Relaxed structures: Ni2AlAs

Biaxial strain was applied to Ni2AlAs in the (001) plane. Positive strain is tensile. Indices refer to the conventional cell of the ordered crystal (Pmn21). The atoms and the rest of the lattice relaxed, so that the only stress is the imposed one.

Ni2AlAs (Pmn21), relaxed in LDA (CP2K):
{"group": "Pmn2_1", "cell": {"a": 3.451, "b": 5.242, "c": 5.569}, "sites": [["Al", "2a", 0, 0.4387, 0.0948], ["As", "2a", 0, 0.9196, 0.4125], ["Ni", "2a", 0, 0.2542, 0.6788], ["Ni", "2a", 0, 0.7692, 0.8139]]}

Ni2AlAs (Pmn21), -0.8% biaxial strain in the (001) plane, relaxed in PBE (VASP):
{"group": "Pmn2_1", "cell": {"a": 3.483, "b": 5.35, "c": 5.785}, "sites": [["Al", "2a", 0, 0.4403, 0.0904], ["As", "2a", 0, 0.9227, 0.4161], ["Ni", "2a", 0, 0.2519, 0.6825], ["Ni", "2a", 0, 0.7683, 0.811]]}

Ni2AlAs (Pmn21), -0.8% biaxial strain in the (001) plane, relaxed in LDA (CP2K):
{"group": "Pmn2_1", "cell": {"a": 3.423, "b": 5.199, "c": 5.625}, "sites": [["Al", "2a", 0, 0.4384, 0.0925], ["As", "2a", 0, 0.9205, 0.4142], ["Ni", "2a", 0, 0.2544, 0.6801], ["Ni", "2a", 0, 0.7686, 0.8132]]}

Ni2AlAs (Pmn21), +0.8% biaxial strain in the (001) plane, relaxed in PBE (VASP):
{"group": "Pmn2_1", "cell": {"a": 3.539, "b": 5.436, "c": 5.677}, "sites": [["Al", "2a", 0, 0.4408, 0.095], ["As", "2a", 0, 0.9209, 0.4127], ["Ni", "2a", 0, 0.2514, 0.68], ["Ni", "2a", 0, 0.7693, 0.8123]]}

Ni2AlAs (Pmn21), +0.8% biaxial strain in the (001) plane, relaxed in LDA (CP2K):
{"group": "Pmn2_1", "cell": {"a": 3.478, "b": 5.283, "c": 5.516}, "sites": [["Al", "2a", 0, 0.4389, 0.0972], ["As", "2a", 0, 0.9189, 0.4107], ["Ni", "2a", 0, 0.2542, 0.6776], ["Ni", "2a", 0, 0.7696, 0.8145]]}

Ni2AlAs (Pmn21), +1.6% biaxial strain in the (001) plane, relaxed in PBE (VASP):
{"group": "Pmn2_1", "cell": {"a": 3.567, "b": 5.48, "c": 5.622}, "sites": [["Al", "2a", 0, 0.441, 0.0975], ["As", "2a", 0, 0.9201, 0.4108], ["Ni", "2a", 0, 0.2513, 0.6787], ["Ni", "2a", 0, 0.7697, 0.8129]]}

Ni2AlAs (Pmn21), +1.6% biaxial strain in the (001) plane, relaxed in LDA (CP2K):
{"group": "Pmn2_1", "cell": {"a": 3.505, "b": 5.325, "c": 5.46}, "sites": [["Al", "2a", 0, 0.4391, 0.0998], ["As", "2a", 0, 0.9182, 0.4086], ["Ni", "2a", 0, 0.254, 0.6763], ["Ni", "2a", 0, 0.7701, 0.8153]]}

Ni2AlAs (Pmn21), +1.6% biaxial strain in the (001) plane, other dimensions held, relaxed in PBE (VASP):
{"group": "Pmn2_1", "cell": {"a": 3.567, "b": 5.48, "c": 5.73}, "sites": [["Al", "2a", 0, 0.4422, 0.0944], ["As", "2a", 0, 0.9222, 0.4134], ["Ni", "2a", 0, 0.2499, 0.6814], ["Ni", "2a", 0, 0.7687, 0.8109]]}

Ni2AlAs (Pmn21), +1.6% biaxial strain in the (001) plane, other dimensions held, relaxed in LDA (CP2K):
{"group": "Pmn2_1", "cell": {"a": 3.505, "b": 5.325, "c": 5.571}, "sites": [["Al", "2a", 0, 0.4405, 0.0965], ["As", "2a", 0, 0.9202, 0.4114], ["Ni", "2a", 0, 0.2525, 0.6789], ["Ni", "2a", 0, 0.7692, 0.8132]]}
